Relaxed structures: Ba2CaTeO6

Films of Ba2CaTeO6 with (110) faces were cut to different thicknesses. Each has the bulk's composition, and bare surfaces. The in-plane lattice was held at the bulk's, and all atoms relaxed.

Ba2CaTeO6 (Fm-3m), relaxed in HSE06:
{"group": "Fm-3m", "cell": {"a": 8.399}, "sites": [["Ba", "8c", 0.25, 0.25, 0.25], ["Ca", "4a", 0, 0, 0], ["O", "24e", 0, 0, 0.2713], ["Te", "4b", 0, 0, 0.5]]}

Ba2CaTeO6 (Fm-3m), relaxed in PBEsol:
{"group": "Fm-3m", "cell": {"a": 8.369}, "sites": [["Ba", "8c", 0.25, 0.25, 0.25], ["Ca", "4a", 0, 0, 0], ["O", "24e", 0, 0, 0.2688], ["Te", "4b", 0, 0, 0.5]]}

Ba2CaTeO6 (Fm-3m), relaxed in r2SCAN:
{"group": "Fm-3m", "cell": {"a": 8.41}, "sites": [["Ba", "8c", 0.25, 0.25, 0.25], ["Ca", "4a", 0, 0, 0], ["O", "24e", 0, 0, 0.2705], ["Te", "4b", 0, 0, 0.5]]}

The (110) surface of Ba2CaTeO6 (Fm-3m), 5.9 Å film, relaxed in HSE06:
20
Lattice="5.939 0 0 0 8.399 0 0 0 18.6959" pbc="T T F"
O 1.5 0 6.836
O 4.439 0 6.836
Ba 0 1.854 7.937
Ca 2.969 4.199 7.864
Ba 0 6.545 7.937
Te 2.969 0 7.979
O 2.969 1.96 8.048
O 2.969 6.439 8.048
O 1.304 4.199 9.211
O 4.635 4.199 9.211
O 1.665 0 9.484
O 4.274 0 9.484
O 0 2.239 10.648
O 0 6.16 10.648
Te 0 4.199 10.716
Ca 0 0 10.832
Ba 2.969 2.345 10.759
Ba 2.969 6.054 10.759
O 1.469 4.199 11.86
O 4.47 4.199 11.86

The (110) surface of Ba2CaTeO6 (Fm-3m), 5.9 Å film, relaxed in PBEsol:
20
Lattice="5.9178 0 0 0 8.369 0 0 0 18.6959" pbc="T T F"
O 1.467 0 6.821
O 4.451 0 6.821
Ca 2.959 4.184 7.843
Te 2.959 0 7.959
Ba 0 1.849 7.971
O 2.959 1.975 8.039
O 2.959 6.394 8.039
Ba 0 6.52 7.971
O 1.315 4.184 9.205
O 4.603 4.184 9.205
O 1.644 0 9.491
O 4.274 0 9.491
O 0 2.209 10.657
Ba 2.959 2.336 10.725
Te 0 4.184 10.737
Ba 2.959 6.033 10.725
O 0 6.16 10.657
Ca 0 0 10.853
O 1.492 4.184 11.875
O 4.426 4.184 11.875

The (110) surface of Ba2CaTeO6 (Fm-3m), 5.9 Å film, relaxed in r2SCAN:
20
Lattice="5.9465 0 0 0 8.4096 0 0 0 18.6959" pbc="T T F"
O 1.496 0 6.815
O 4.45 0 6.815
Ba 0 1.865 7.936
Ca 2.973 4.205 7.858
Ba 0 6.545 7.936
Te 2.973 0 7.96
O 2.973 1.97 8.036
O 2.973 6.44 8.036
O 1.312 4.205 9.219
O 4.634 4.205 9.219
O 1.661 0 9.477
O 4.286 0 9.477
O 0 2.235 10.66
Te 0 4.205 10.736
O 0 6.175 10.66
Ca 0 0 10.838
Ba 2.973 2.34 10.76
Ba 2.973 6.07 10.76
O 1.477 4.205 11.881
O 4.47 4.205 11.881

The (110) surface of Ba2CaTeO6 (Fm-3m), 8.9 Å film, relaxed in HSE06:
30
Lattice="5.939 0 0 0 8.399 0 0 0 21.6547" pbc="T T F"
O 1.495 0 6.653
O 4.444 0 6.653
Te 2.969 0 7.796
Ba 0 1.804 7.839
Ba 0 6.595 7.839
O 2.969 1.969 7.914
O 2.969 6.43 7.914
Ca 2.969 4.199 8.059
O 1.631 0 9.263
O 4.308 0 9.263
O 1.339 4.199 9.448
O 4.6 4.199 9.448
Ca 0 0 10.827
Ba 2.969 1.99 10.827
O 0 2.284 10.827
Te 0 4.199 10.827
O 0 6.115 10.827
Ba 2.969 6.409 10.827
O 1.339 4.199 12.207
O 4.6 4.199 12.207
O 1.631 0 12.392
O 4.308 0 12.392
Ca 2.969 4.199 13.596
O 2.969 1.969 13.741
O 2.969 6.43 13.741
Ba 0 1.804 13.816
Ba 0 6.595 13.816
Te 2.969 0 13.859
O 1.495 0 15.002
O 4.444 0 15.002

The (110) surface of Ba2CaTeO6 (Fm-3m), 8.9 Å film, relaxed in PBEsol:
30
Lattice="5.9178 0 0 0 8.369 0 0 0 21.6547" pbc="T T F"
O 1.459 0 6.654
O 4.459 0 6.654
Te 2.959 0 7.792
Ba 0 1.803 7.882
O 2.959 1.982 7.925
O 2.959 6.387 7.925
Ba 0 6.566 7.882
Ca 2.959 4.184 8.044
O 1.614 0 9.284
O 4.304 0 9.284
O 1.348 4.184 9.437
O 4.57 4.184 9.437
Ca 0 0 10.827
Ba 2.959 1.984 10.827
O 0 2.253 10.827
Te 0 4.184 10.827
O 0 6.116 10.827
Ba 2.959 6.385 10.827
O 1.348 4.184 12.218
O 4.57 4.184 12.218
O 1.614 0 12.371
O 4.304 0 12.371
Ca 2.959 4.184 13.611
O 2.959 1.982 13.729
O 2.959 6.387 13.729
Ba 0 1.803 13.773
Ba 0 6.566 13.773
Te 2.959 0 13.863
O 1.459 0 15
O 4.459 0 15

The (110) surface of Ba2CaTeO6 (Fm-3m), 8.9 Å film, relaxed in r2SCAN:
30
Lattice="5.9465 0 0 0 8.4096 0 0 0 21.6547" pbc="T T F"
O 1.491 0 6.641
O 4.456 0 6.641
Te 2.973 0 7.786
Ba 0 1.819 7.845
Ba 0 6.591 7.845
O 2.973 1.979 7.911
O 2.973 6.43 7.911
Ca 2.973 4.205 8.042
O 1.629 0 9.266
O 4.317 0 9.266
O 1.345 4.205 9.441
O 4.602 4.205 9.441
Ca 0 0 10.827
Ba 2.973 1.998 10.827
O 0 2.28 10.827
Te 0 4.205 10.827
O 0 6.129 10.827
Ba 2.973 6.411 10.827
O 1.345 4.205 12.213
O 4.602 4.205 12.213
O 1.629 0 12.389
O 4.317 0 12.389
Ca 2.973 4.205 13.613
O 2.973 1.979 13.744
O 2.973 6.43 13.744
Ba 0 1.819 13.81
Ba 0 6.591 13.81
Te 2.973 0 13.868
O 1.491 0 15.013
O 4.456 0 15.013

The (110) surface of Ba2CaTeO6 (Fm-3m), 11.8 Å film, relaxed in HSE06:
40
Lattice="5.939 0 0 0 8.399 0 0 0 24.6136" pbc="T T F"
O 1.499 0 6.709
O 4.44 0 6.709
Te 2.969 0 7.855
Ba 0 1.804 7.891
Ba 0 6.595 7.891
O 2.969 1.965 7.967
Ca 2.969 4.199 7.976
O 2.969 6.434 7.967
O 1.637 0 9.334
O 4.302 0 9.334
O 1.326 4.199 9.343
O 4.613 4.199 9.343
O 0 2.28 10.75
Te 0 4.199 10.735
O 0 6.119 10.75
Ba 2.969 2.038 10.799
Ba 2.969 6.361 10.799
Ca 0 0 10.924
O 1.368 4.199 12.078
O 4.571 4.199 12.078
O 1.601 0 12.535
O 4.338 0 12.535
Ca 2.969 4.199 13.689
Ba 0 2.162 13.814
Ba 0 6.237 13.814
Te 2.969 0 13.878
O 2.969 1.919 13.864
O 2.969 6.48 13.864
O 1.643 0 15.27
O 4.296 0 15.27
O 1.332 4.199 15.279
O 4.607 4.199 15.279
Ca 0 0 16.638
O 0 2.235 16.647
O 0 6.164 16.647
Ba 2.969 2.396 16.723
Ba 2.969 6.003 16.723
Te 0 4.199 16.759
O 1.47 4.199 17.904
O 4.469 4.199 17.904

The (110) surface of Ba2CaTeO6 (Fm-3m), 11.8 Å film, relaxed in PBEsol:
40
Lattice="5.9178 0 0 0 8.369 0 0 0 24.6136" pbc="T T F"
O 1.465 0 6.713
O 4.453 0 6.713
Te 2.959 0 7.854
Ba 0 1.801 7.935
Ba 0 6.568 7.935
O 2.959 1.978 7.982
Ca 2.959 4.184 7.962
O 2.959 6.391 7.982
O 1.337 4.184 9.336
O 4.581 4.184 9.336
O 1.619 0 9.36
O 4.299 0 9.36
Te 0 4.184 10.741
Ba 2.959 2.032 10.798
O 0 2.25 10.754
O 0 6.119 10.754
Ba 2.959 6.337 10.798
Ca 0 0 10.932
O 1.379 4.184 12.092
O 4.539 4.184 12.092
O 1.58 0 12.522
O 4.337 0 12.522
Ca 2.959 4.184 13.681
Ba 0 2.152 13.816
Ba 0 6.217 13.816
Te 2.959 0 13.873
O 2.959 1.935 13.86
O 2.959 6.434 13.86
O 1.622 0 15.278
O 4.296 0 15.278
O 1.34 4.184 15.254
O 4.578 4.184 15.254
O 0 2.207 16.632
O 0 6.162 16.632
Ca 0 0 16.652
Ba 2.959 2.383 16.679
Ba 2.959 5.986 16.679
Te 0 4.184 16.76
O 1.494 4.184 17.901
O 4.424 4.184 17.901

The (110) surface of Ba2CaTeO6 (Fm-3m), 11.8 Å film, relaxed in r2SCAN:
40
Lattice="5.9465 0 0 0 8.4096 0 0 0 24.6136" pbc="T T F"
O 1.496 0 6.692
O 4.451 0 6.692
Te 2.973 0 7.84
Ba 0 1.818 7.887
Ba 0 6.592 7.887
O 2.973 1.975 7.958
Ca 2.973 4.205 7.961
O 2.973 6.435 7.958
O 1.634 0 9.331
O 4.312 0 9.331
O 1.334 4.205 9.34
O 4.613 4.205 9.34
Te 0 4.205 10.739
Ba 2.973 2.044 10.801
O 0 2.277 10.753
O 0 6.133 10.753
Ba 2.973 6.365 10.801
Ca 0 0 10.916
O 1.374 4.205 12.087
O 4.572 4.205 12.087
O 1.599 0 12.526
O 4.348 0 12.526
Ca 2.973 4.205 13.697
Ba 0 2.161 13.813
Ba 0 6.249 13.813
Te 2.973 0 13.875
O 2.973 1.928 13.861
O 2.973 6.482 13.861
O 1.64 0 15.273
O 4.307 0 15.273
O 1.339 4.205 15.282
O 4.607 4.205 15.282
Ca 0 0 16.653
O 0 2.23 16.655
Ba 2.973 2.387 16.727
Ba 2.973 6.022 16.727
O 0 6.18 16.655
Te 0 4.205 16.773
O 1.478 4.205 17.922
O 4.469 4.205 17.922
